SrInClF5 (I4mm)

This crystal was built from CaInF6 (Fm-3m) by replacing Ca by Sr, then replacing 16.7% of the F by Cl in an ordered pattern.

Our DFT code relaxed the cell in r2SCAN, with our DFT code's soft PAW datasets, plane waves to 500 eV, Gaussian smearing of 0.1 eV. A copy was also relaxed with the hybrid HSE06 (our DFT code), PBEsol (our DFT code) and the machine-learned potential SevenNet-l3i5.

Computing times, on virtual CPUs of a shared AMD EPYC server
Method | k-points | One run
r2SCAN (our DFT code) | 7×7×7 | 59 s on 1 CPU
r2SCAN (GPAW) | 7×7×7 | not given
PBEsol (our DFT code) | 7×7×7 | 46 s on 1 CPU
HSE06 (our DFT code) | 6×6×6 | 80 s on 4 CPUs
SevenNet-l3i5 | n/a | under 1 s on 1 CPU
One run is the wall time to compute the 8-atom cell from scratch, at fixed geometry with those k-points, plus any analysis of its bands, orbitals and charges, which differs between methods.

A machine-learned potential finds that this structure, once disturbed, distorts and gains at least 25 meV per atom. HSE06 tends to make a metal's bands too wide and its moments too large, so a GGA is often nearer to measurement. The density of states is a broadened average over interpolated bands, and can be 20% or more from the value at the Fermi level itself.

The crystal is tetragonal (I4mm). Its primitive cell in extended XYZ format, in Å:
8
Lattice="0 4.3622 4.3622 5.1176 0 4.3622 5.1176 4.3622 0" pbc="T T T"
Cl 2.727 4.362 4.362
F 7.462 4.362 4.362
F 5.161 2.328 4.362
F 5.161 6.396 4.362
F 5.161 4.362 2.328
F 5.161 4.362 6.396
Sr 9.793 4.362 4.362
In 5.434 4.362 4.362

Method | Formation energy (eV/atom) | Volume per atom (Å³) | Density of states within 0.4 eV of E_F (states/eV per atom)
r2SCAN | −2.660 | 24.34 | 1.31
HSE06 | −2.469 | 24.58 | 0.81
PBEsol | −2.442 | 24.10 | 1.32
SevenNet-l3i5 | −2.522 | 25.39 | n/a

It has no band gap in r2SCAN, and the states at the Fermi level are mainly Cl p and F p. It has none in HSE06 either.

At 0 K, r2SCAN finds a vibration that is very soft or unstable.